Hexagonal Na2GaBC2 from first principles

This crystal was modelled from Li2GaBC2 (P-6m2; itself made from LiBC by substitution) by replacing Li by Na.

The geometry is from PBEsol (VASP, 520 eV cutoff) under symmetry constraints. Values from the machine-learned potential SevenNet-0 follow a separate relaxation.

Computing times, on virtual CPUs of a shared server
Method | k-points | One run
PBEsol (VASP) | 15×15×6 | 84 s on 1 CPU
SevenNet-0 | n/a | under 1 s on 1 CPU
One run is the wall time to compute the 6-atom cell from scratch, at fixed geometry with those k-points, plus any analysis of its bands, orbitals and charges, which differs between methods.

A machine-learned potential finds that this structure, once disturbed, distorts and gains at least 119 meV per atom. The density of states is a broadened average over interpolated bands, and can be 20% or more from the value at the Fermi level itself. The formation energy's elemental references include diamond-cubic C.

data_Na2GaBC2
_symmetry_space_group_name_H-M 'P-6m2'
_symmetry_Int_Tables_number 187
_cell_length_a 3.166
_cell_length_b 3.166
_cell_length_c 8.603
_cell_angle_alpha 90
_cell_angle_beta 90
_cell_angle_gamma 120
loop_
_atom_site_label
_atom_site_fract_x
_atom_site_fract_y
_atom_site_fract_z
Na1 0.6667 0.3333 0.2334
B1 0 0 0
C1 0 0 0.5
C2 0.3333 0.6667 0
Ga1 0.3333 0.6667 0.5

Method | Formation energy (eV/atom) | Volume per atom (Å³) | Bulk modulus (GPa) | Density of states at E_F (states/eV per atom)
PBEsol | 0.468 | 12.45 | n/a | 0.14
SevenNet-0 | 0.502 | 12.81 | 83 | n/a

It has no band gap in PBEsol. In GPAW, PBEsol gives a formation energy of 0.565 eV/atom.

At 0 K, SevenNet-0 finds it unstable, with imaginary vibration at the zone centre (down to 183i cm⁻¹). In PBEsol it is unstable against its elements.